MgSn4Te5 (I4/m)

This crystal was modelled from CdSn4Te5 (I4) by replacing Cd by Mg.

Method
VASP relaxed the cell in r2SCAN, with PBE PAW potentials (Mg, Sn_d, Te), a 450 eV cutoff, Gaussian smearing of 0.02 eV. That geometry also served for all-electron PBEsol+SOC (FLEUR). A copy was also relaxed with the hybrid HSE06 (VASP) and PBEsol (VASP).

Computing times, on virtual CPUs of a shared Intel Xeon server
Method | k-points | One run
r2SCAN (VASP) | 4×4×4 | not given
PBEsol (VASP) | 4×4×4 | not given
PBEsol+SOC (FLEUR) | 4×4×4 | 14 min on 4 CPUs
LAK (VASP) | 4×4×4 | not given
HSE06 (VASP) | 3×3×3 | not given
One run is the wall time to compute the 10-atom cell from scratch, at fixed geometry with those k-points, plus any analysis of its bands, orbitals and charges, which differs between methods. Semilocal runs correct the energies, forces and stresses of HSE06 (VASP) for a coarse k-mesh, and a single run's time leaves them out.

The HSE06 k-mesh is coarse, which can put its gap about 0.05 eV off.

Properties
Band gap (eV): r2SCAN gives 0.22, HSE06 gives 0.33, PBEsol gives 0.00, PBEsol+SOC gives 0.07
Formation energy (eV/atom): r2SCAN gives −0.390, HSE06 gives −0.398, PBEsol gives −0.382
Volume per atom (Å³): r2SCAN gives 31.31, HSE06 gives 31.03, PBEsol gives 30.20
Bulk modulus (GPa): r2SCAN gives 44, PBEsol gives 47
Shear modulus (GPa): r2SCAN gives 27, PBEsol gives 27
Debye temperature from elasticity (K): r2SCAN gives 222, PBEsol gives 220
Highest TO phonon at Γ (cm⁻¹): PBEsol gives 173

LAK in the program VASP disagrees on the volume per atom, giving 34.37 Å³.

Stability
At 0 K, PBEsol finds no imaginary vibration at the zone centre, though the machine-learned potential MACE-MPA-0 finds it unstable, with imaginary vibration at the zone centre (down to 38i cm⁻¹).

Structure
data_MgSn4Te5
_symmetry_space_group_name_H-M 'I4/m'
_symmetry_Int_Tables_number 87
_cell_length_a 9.936
_cell_length_b 9.936
_cell_length_c 6.343
_cell_angle_alpha 90
_cell_angle_beta 90
_cell_angle_gamma 90
loop_
_atom_site_label
_atom_site_fract_x
_atom_site_fract_y
_atom_site_fract_z
Mg1 0 0 0
Sn1 0.3979 0.2019 0
Te1 0 0 0.5
Te2 0.0962 0.2875 0

Mg has 6 Te at 3.01 to 3.17 Å; Sn has 6 Te at 3.12 to 3.30 Å.